Relaxed structures: Mg2ScSn3

Films of Mg2ScSn3 with (100) faces were cut to different thicknesses. Each has the bulk's composition, and bare surfaces. Indices refer to the conventional cell of the ordered crystal (Cmmm). On the tetragonal axes of the simpler crystal in which Mg and Sc aren't told apart, (100) is of the type {110}. The in-plane lattice was held at the bulk's, and all atoms relaxed.

The (100) surface of Mg2ScSn3 (Cmmm), 4.5 Å film, relaxed in r2SCAN:
12
Lattice="4.2178 0 0 0 14.4544 0 0 0 15.2448" pbc="T T F"
Sn 2.109 0 6.289
Mg 0 2.523 6.405
Mg 0 11.931 6.405
Sn 2.109 4.876 6.622
Sn 2.109 9.578 6.622
Sc 0 7.227 6.878
Sc 0 0 8.367
Sn 2.109 2.351 8.623
Sn 2.109 12.104 8.623
Mg 0 4.704 8.84
Mg 0 9.75 8.84
Sn 2.109 7.227 8.956

The (100) surface of Mg2ScSn3 (Cmmm), 4.5 Å film, relaxed in PBEsol:
12
Lattice="4.1905 0 0 0 14.3459 0 0 0 15.2448" pbc="T T F"
Sn 2.095 0 6.266
Mg 0 2.502 6.374
Mg 0 11.844 6.374
Sn 2.095 4.863 6.644
Sn 2.095 9.483 6.644
Sc 0 7.173 6.895
Sc 0 0 8.35
Sn 2.095 2.31 8.601
Sn 2.095 12.036 8.601
Mg 0 4.671 8.87
Mg 0 9.675 8.87
Sn 2.095 7.173 8.979

The (100) surface of Mg2ScSn3 (Cmmm), 4.5 Å film, relaxed in r2SCAN+D3(BJ)-ATM:
12
Lattice="4.1977 0 0 0 14.3504 0 0 0 15.2448" pbc="T T F"
Sn 2.099 0 6.304
Mg 0 2.497 6.407
Mg 0 11.853 6.407
Sn 2.099 4.841 6.602
Sn 2.099 9.51 6.602
Sc 0 7.175 6.841
Sc 0 0 8.404
Sn 2.099 2.334 8.643
Sn 2.099 12.016 8.643
Mg 0 4.678 8.838
Mg 0 9.672 8.838
Sn 2.099 7.175 8.941

The (100) surface of Mg2ScSn3 (Cmmm), 6.7 Å film, relaxed in r2SCAN:
18
Lattice="4.2178 0 0 0 14.4544 0 0 0 17.4895" pbc="T T F"
Sn 2.109 0 6.388
Mg 0 2.451 6.448
Sn 2.109 4.849 6.364
Sn 2.109 9.606 6.364
Mg 0 12.003 6.448
Sc 0 7.227 6.646
Sc 0 0 8.745
Sn 2.109 2.306 8.745
Mg 0 4.749 8.745
Sn 2.109 7.227 8.745
Mg 0 9.705 8.745
Sn 2.109 12.148 8.745
Sc 0 7.227 10.843
Mg 0 2.451 11.041
Mg 0 12.003 11.041
Sn 2.109 0 11.102
Sn 2.109 4.849 11.126
Sn 2.109 9.606 11.126

The (100) surface of Mg2ScSn3 (Cmmm), 6.7 Å film, relaxed in PBEsol:
18
Lattice="4.1905 0 0 0 14.3459 0 0 0 17.4895" pbc="T T F"
Sn 2.095 0 6.403
Mg 0 2.43 6.438
Sn 2.095 4.822 6.391
Sn 2.095 9.524 6.391
Mg 0 11.915 6.438
Sc 0 7.173 6.662
Sc 0 0 8.745
Sn 2.095 2.297 8.745
Mg 0 4.731 8.745
Sn 2.095 7.173 8.745
Mg 0 9.615 8.745
Sn 2.095 12.049 8.745
Sc 0 7.173 10.827
Sn 2.095 0 11.087
Mg 0 2.43 11.051
Sn 2.095 4.822 11.099
Sn 2.095 9.524 11.099
Mg 0 11.915 11.051

The (100) surface of Mg2ScSn3 (Cmmm), 6.7 Å film, relaxed in r2SCAN+D3(BJ)-ATM:
18
Lattice="4.1977 0 0 0 14.3504 0 0 0 17.4895" pbc="T T F"
Sn 2.099 0 6.39
Mg 0 2.429 6.444
Sn 2.099 4.804 6.367
Sn 2.099 9.546 6.367
Mg 0 11.921 6.444
Sc 0 7.175 6.65
Sc 0 0 8.745
Sn 2.099 2.304 8.745
Mg 0 4.711 8.745
Sn 2.099 7.175 8.745
Mg 0 9.639 8.745
Sn 2.099 12.047 8.745
Sc 0 7.175 10.84
Mg 0 2.429 11.045
Mg 0 11.921 11.045
Sn 2.099 0 11.099
Sn 2.099 4.804 11.123
Sn 2.099 9.546 11.123

The (100) surface of Mg2ScSn3 (Cmmm), 9.0 Å film, relaxed in r2SCAN:
24
Lattice="4.2178 0 0 0 14.4544 0 0 0 19.7343" pbc="T T F"
Sn 2.109 0 6.427
Mg 0 2.391 6.36
Sn 2.109 4.758 6.401
Sn 2.109 9.696 6.401
Mg 0 12.064 6.36
Sc 0 7.227 6.775
Sn 2.109 2.338 8.627
Sn 2.109 12.116 8.627
Mg 0 4.72 8.722
Mg 0 9.734 8.722
Sc 0 0 8.787
Sn 2.109 7.227 8.8
Sn 2.109 0 10.935
Sc 0 7.227 10.947
Mg 0 2.507 11.013
Mg 0 11.948 11.013
Sn 2.109 4.889 11.108
Sn 2.109 9.566 11.108
Sc 0 0 12.959
Sn 2.109 2.469 13.333
Sn 2.109 7.227 13.307
Sn 2.109 11.986 13.333
Mg 0 4.837 13.374
Mg 0 9.618 13.374

The (100) surface of Mg2ScSn3 (Cmmm), 9.0 Å film, relaxed in PBEsol:
24
Lattice="4.1905 0 0 0 14.3459 0 0 0 19.7343" pbc="T T F"
Sn 2.095 0 6.431
Mg 0 2.372 6.355
Mg 0 11.974 6.355
Sn 2.095 4.757 6.451
Sn 2.095 9.589 6.451
Sc 0 7.173 6.798
Sn 2.095 2.318 8.627
Sn 2.095 12.028 8.627
Mg 0 4.709 8.745
Mg 0 9.637 8.745
Sc 0 0 8.778
Sn 2.095 7.173 8.821
Sn 2.095 0 10.913
Mg 0 2.464 10.989
Sc 0 7.173 10.956
Mg 0 11.882 10.989
Sn 2.095 4.855 11.107
Sn 2.095 9.491 11.107
Sc 0 0 12.936
Sn 2.095 2.416 13.284
Sn 2.095 7.173 13.303
Sn 2.095 11.93 13.284
Mg 0 4.801 13.38
Mg 0 9.545 13.38

The (100) surface of Mg2ScSn3 (Cmmm), 9.0 Å film, relaxed in r2SCAN+D3(BJ)-ATM:
24
Lattice="4.1977 0 0 0 14.3504 0 0 0 19.7343" pbc="T T F"
Sn 2.099 0 6.428
Mg 0 2.373 6.364
Sn 2.099 4.731 6.406
Sn 2.099 9.62 6.406
Mg 0 11.977 6.364
Sc 0 7.175 6.767
Sn 2.099 2.327 8.634
Sn 2.099 12.024 8.634
Mg 0 4.686 8.726
Mg 0 9.664 8.726
Sc 0 0 8.791
Sn 2.099 7.175 8.8
Sn 2.099 0 10.935
Sc 0 7.175 10.943
Mg 0 2.489 11.009
Mg 0 11.862 11.009
Sn 2.099 4.848 11.1
Sn 2.099 9.502 11.1
Sc 0 0 12.968
Sn 2.099 2.445 13.328
Sn 2.099 7.175 13.306
Sn 2.099 11.906 13.328
Mg 0 4.802 13.371
Mg 0 9.549 13.371
